Relaxed structures: CdZn3O4

In CdZn3O4, one Cd atom in 4 was replaced by Al or Cu. All runs used one cell of 32 atoms, in which the atoms and the lattice relaxed.

CdZn3O4 (Pm), relaxed in PBEsol (Quantum ESPRESSO):
{"group": "Pm", "cell": {"a": 5.359, "b": 3.293, "c": 5.793, "beta": 90.49}, "sites": [["Cd", "1a", 0.4957, 0, 0.6601], ["O", "1a", 0.0853, 0, 0.6638], ["O", "1a", 0.632, 0, 0.3098], ["O", "1b", 0.1282, 0.5, 0.1689], ["O", "1b", 0.6376, 0.5, 0.861], ["Zn", "1a", 0.0003, 0, 0.3263], ["Zn", "1b", 0.0004, 0.5, 0.8422], ["Zn", "1b", 0.4993, 0.5, 0.1679]]}

Al substituting for Cd in CdZn3O4 (Pm), 1 in 4, relaxed in PBEsol (Quantum ESPRESSO):
32
Lattice="-5.3134 0 -5.687 5.3283 0 -5.7006 -5.3209 -6.5813 0.0068" pbc="T T T"
O -4.642 -4.928 -10.442
O -1.955 -3.255 -9.676
Zn 0.089 0 -9.514
O -4.881 -3.281 -7.585
O 0.44 -3.3 -7.592
Cd -2.662 -3.223 -7.608
Cd -2.724 0 -7.635
O 0.856 0 -7.606
Al 2.672 0 -7.589
O -2.078 -5.15 -6.686
Zn -5.237 -4.96 -6.596
Zn -0.058 -4.94 -6.603
Zn -5.379 -1.641 -6.597
Zn 0.084 -1.622 -6.603
O -7.175 -4.994 -6.441
O -1.854 -1.588 -6.447
Zn -2.654 -4.979 -4.767
Zn 2.667 -1.602 -4.774
O -4.637 -4.974 -4.701
Zn -7.99 -4.944 -4.687
O -4.649 -1.653 -4.748
Zn -2.669 -1.638 -4.694
O 0.684 -1.607 -4.708
O -1.963 -3.327 -3.982
O 3.448 0 -3.946
Zn -5.312 -3.304 -3.839
Zn 0.009 -3.277 -3.846
Zn -0.052 0 -3.806
O -2.101 0 -3.605
Cd -2.67 -3.358 -1.915
O 0.414 0 -1.89
O -2.085 -1.431 -0.992

Cu substituting for Cd in CdZn3O4 (Pm), 1 in 4, spin-polarized, relaxed in PBEsol (Quantum ESPRESSO):
32
Lattice="-5.3325 0 -5.7533 5.3342 0 -5.7549 -5.3334 -6.5164 0.0008" pbc="T T T"
O -4.661 -4.88 -10.569
O -1.979 -3.23 -9.741
Zn 0.054 0 -9.605
Cd -2.684 -3.292 -7.692
O 0.445 -3.27 -7.694
O -4.889 -3.246 -7.693
Cd -2.666 0 -7.688
O 0.62 0 -7.708
Cu 2.678 0 -7.669
Zn -5.287 -4.918 -6.68
Zn -0.03 -4.912 -6.679
Zn -5.363 -1.605 -6.678
Zn 0.046 -1.598 -6.681
O -1.996 -5.057 -6.633
O -7.237 -4.864 -6.531
O -1.904 -1.652 -6.532
Zn -8.013 -4.903 -4.755
O -4.661 -4.908 -4.783
Zn -2.68 -4.928 -4.805
O -4.661 -1.636 -4.815
Zn -2.68 -1.613 -4.756
O 0.673 -1.609 -4.784
Zn 2.654 -1.589 -4.806
O -1.98 -3.286 -3.987
O 3.415 0 -3.952
Zn -5.338 -3.263 -3.885
Zn -0.005 -3.254 -3.886
O -2.049 0 -3.817
Zn -0.063 0 -3.85
Cd -2.685 -3.225 -1.938
O 0.493 0 -1.947
O -1.996 -1.459 -0.879
